Relaxed structures: Cd2SSe

One point defect at a time was put into Cd2SSe: S vacancy; Se-on-S antisite; Se vacancy. The perfect cell has 28 atoms. Its lattice was held, and the atoms relaxed.

A neutral S vacancy in Cd2SSe (R-3m), 28-atom cell, relaxed in PBE (GPAW):
{"group": "R-3", "cell": {"a": 10.485, "c": 19.455}, "sites": [["Cd", "6c", 0, 0, 0.2485], ["Cd", "18f", 0.0453, 0.2359, 0.914], ["Cd", "18f", 0.0569, 0.2636, 0.4163], ["S", "18f", 0.0465, 0.2409, 0.1667], ["Se", "3a", 0, 0, 0], ["Se", "18f", 0.0513, 0.2324, 0.6593]]}

A neutral Se-on-S antisite in Cd2SSe (R-3m), 28-atom cell, relaxed in PBE (GPAW):
{"group": "R-3", "cell": {"a": 10.485, "c": 19.455}, "sites": [["Cd", "6c", 0, 0, 0.2469], ["Cd", "18f", 0.0463, 0.2371, 0.9133], ["Cd", "18f", 0.0504, 0.2452, 0.4187], ["S", "18f", 0.0457, 0.2363, 0.1667], ["Se", "3a", 0, 0, 0], ["Se", "3b", 0, 0, 0.5], ["Se", "18f", 0.0486, 0.2388, 0.6669]]}

A neutral Se vacancy in Cd2SSe (R-3m), 28-atom cell, relaxed in PBE (GPAW):
{"group": "R-3", "cell": {"a": 10.485, "c": 19.455}, "sites": [["Cd", "6c", 0, 0, 0.2464], ["Cd", "18f", 0.045, 0.2357, 0.4197], ["Cd", "18f", 0.0531, 0.2551, 0.9093], ["S", "3b", 0, 0, 0.5], ["S", "18f", 0.0501, 0.2318, 0.1617], ["Se", "18f", 0.051, 0.2451, 0.6667]]}
